Computed properties of MgAg2HfSe4 (I-4)

MgAg2HfSe4 was modelled from MgAg2TiSe4 (I-4) by replacing Ti by Hf.

HSE06: hybrid DFT (our DFT code), gave the structure
r2SCAN: meta-GGA DFT (our DFT code), relaxed for itself
PBEsol+SOC: plane-wave DFT (VASP), at the HSE06 geometry
PET-OMat-S: machine-learned potential, relaxed for itself

Computing times, on virtual CPUs of a shared AMD EPYC server
Method | k-points | One run
HSE06 (our DFT code) | 3×3×3 | 1.7 min on 1 CPU
r2SCAN (our DFT code) | 6×6×6 | 2 min on 1 CPU
PBEsol+SOC (VASP) | 6×6×6 | not given
r2SCAN+D3(BJ) (our DFT code) | 6×6×6 | 84 s on 1 CPU
HSE12s (our DFT code) | 3×3×3 | 1.9 min on 1 CPU
PET-OMat-S | n/a | under 1 s on 1 CPU
One run is the wall time to compute the 8-atom cell from scratch, at fixed geometry with those k-points, plus any analysis of its bands, orbitals and charges, which differs between methods. Semilocal runs correct the energies, forces and stresses of HSE06 (our DFT code) and HSE12s (our DFT code) for a coarse k-mesh, and a single run's time leaves them out.

The HSE06 k-mesh is coarse, which can put its gap about 0.05 eV off.

Property | Method and value
Band gap (eV) | HSE06 gives 2.80, r2SCAN gives 2.25, PBEsol+SOC gives 1.62
Formation energy (eV/atom) | HSE06 gives −0.914, r2SCAN gives −0.906, PET-OMat-S gives −0.770
Volume per atom (Å³) | HSE06 gives 27.61, r2SCAN gives 27.26, PET-OMat-S gives 27.89
Bulk modulus (GPa) | HSE06 gives 46, r2SCAN gives 50, PET-OMat-S gives 45
Harmonic-mean electron mass (m_e) | HSE06 gives 0.419, r2SCAN gives 0.666
Harmonic-mean hole mass (m_e) | HSE06 gives 1.13, r2SCAN gives 1.17

In HSE06 the gap is indirect.

At 0 K, PBEsol in our DFT code finds no imaginary vibration at the zone centre, though local-orbital PBEsol in the program SIESTA finds a vibration that is very soft or unstable.

{"space_group": "I-4 (No. 82)", "abc_angstrom": [6.097, 6.097, 11.884], "angles": [90, 90, 90], "sites": [["Mg", "2b", 0, 0, 0.5], ["Hf", "2c", 0, 0.5, 0.25], ["Se", "8g", 0.2304, 0.2541, 0.3734], ["Ag", "2a", 0, 0, 0], ["Ag", "2d", 0.5, 0, 0.25]]}

Hf has 4 Se at 2.52 Å; Mg has 4 Se at 2.58 Å; Ag has 4 Se at 2.69 Å.